Relaxed structures: ZnGeAs2

A uniaxial stress strained ZnGeAs2 along [001]. Positive strain is tensile. The atoms and the rest of the lattice relaxed, so that the only stress is the imposed one.

ZnGeAs2 (I-42d), relaxed in PBE+D3(BJ) (GPAW):
{"group": "I-42d", "cell": {"a": 5.675, "c": 11.219}, "sites": [["As", "8d", 0.2489, 0.75, 0.125], ["Ge", "4b", 0, 0, 0.5], ["Zn", "4a", 0, 0, 0]]}

ZnGeAs2 (I-42d), relaxed in BLYP (SIESTA):
{"group": "I-42d", "cell": {"a": 5.909, "c": 11.692}, "sites": [["As", "8d", 0.2499, 0.75, 0.125], ["Ge", "4b", 0, 0, 0.5], ["Zn", "4a", 0, 0, 0]]}

ZnGeAs2 (I-42d), -1% uniaxial strain along [001], relaxed in PBE (VASP):
{"group": "I-42d", "cell": {"a": 5.774, "c": 11.254}, "sites": [["As", "8d", 0.2495, 0.75, 0.625], ["Ge", "4b", 0, 0, 0.5], ["Zn", "4a", 0, 0, 0]]}

ZnGeAs2 (I-42d), -1% uniaxial strain along [001], relaxed in PBE+D3(BJ) (GPAW):
{"group": "I-42d", "cell": {"a": 5.694, "c": 11.107}, "sites": [["As", "8d", 0.2492, 0.75, 0.125], ["Ge", "4b", 0, 0, 0.5], ["Zn", "4a", 0, 0, 0]]}

ZnGeAs2 (I-42d), -2% uniaxial strain along [001], relaxed in PBE (VASP):
{"group": "I-42d", "cell": {"a": 5.793, "c": 11.14}, "sites": [["As", "8d", 0.2492, 0.75, 0.625], ["Ge", "4b", 0, 0, 0.5], ["Zn", "4a", 0, 0, 0]]}

ZnGeAs2 (I-42d), -2% uniaxial strain along [001], relaxed in PBE+D3(BJ) (GPAW):
{"group": "I-42d", "cell": {"a": 5.714, "c": 10.995}, "sites": [["As", "8d", 0.2495, 0.75, 0.125], ["Ge", "4b", 0, 0, 0.5], ["Zn", "4a", 0, 0, 0]]}

ZnGeAs2 (I-42d), -3% uniaxial strain along [001], relaxed in PBE (VASP):
{"group": "I-42d", "cell": {"a": 5.812, "c": 11.026}, "sites": [["As", "8d", 0.2489, 0.75, 0.625], ["Ge", "4b", 0, 0, 0.5], ["Zn", "4a", 0, 0, 0]]}

ZnGeAs2 (I-42d), -3% uniaxial strain along [001], relaxed in PBE+D3(BJ) (GPAW):
{"group": "I-42d", "cell": {"a": 5.734, "c": 10.883}, "sites": [["As", "8d", 0.2499, 0.75, 0.125], ["Ge", "4b", 0, 0, 0.5], ["Zn", "4a", 0, 0, 0]]}

ZnGeAs2 (I-42d), -3% uniaxial strain along [001], relaxed in r2SCAN (GPAW):
{"group": "I-42d", "cell": {"a": 5.722, "c": 10.857}, "sites": [["As", "8d", 0.2488, 0.75, 0.625], ["Ge", "4b", 0, 0, 0.5], ["Zn", "4a", 0, 0, 0]]}

ZnGeAs2 (I-42d), -3% uniaxial strain along [001], relaxed in BLYP (SIESTA):
{"group": "I-42d", "cell": {"a": 5.962, "c": 11.341}, "sites": [["As", "8d", 0.2493, 0.75, 0.625], ["Ge", "4b", 0, 0, 0.5], ["Zn", "4a", 0, 0, 0]]}

ZnGeAs2 (I-42d), -3% uniaxial strain along [001], other dimensions held, relaxed in PBE (VASP):
{"group": "I-42d", "cell": {"a": 5.755, "c": 11.026}, "sites": [["As", "8d", 0.2496, 0.75, 0.625], ["Ge", "4b", 0, 0, 0.5], ["Zn", "4a", 0, 0, 0]]}

ZnGeAs2 (I-42d), -3% uniaxial strain along [001], other dimensions held, relaxed in PBE+D3(BJ) (GPAW):
{"group": "I-42d", "cell": {"a": 5.676, "c": 10.883}, "sites": [["As", "8d", 0.2491, 0.75, 0.125], ["Ge", "4b", 0, 0, 0.5], ["Zn", "4a", 0, 0, 0]]}
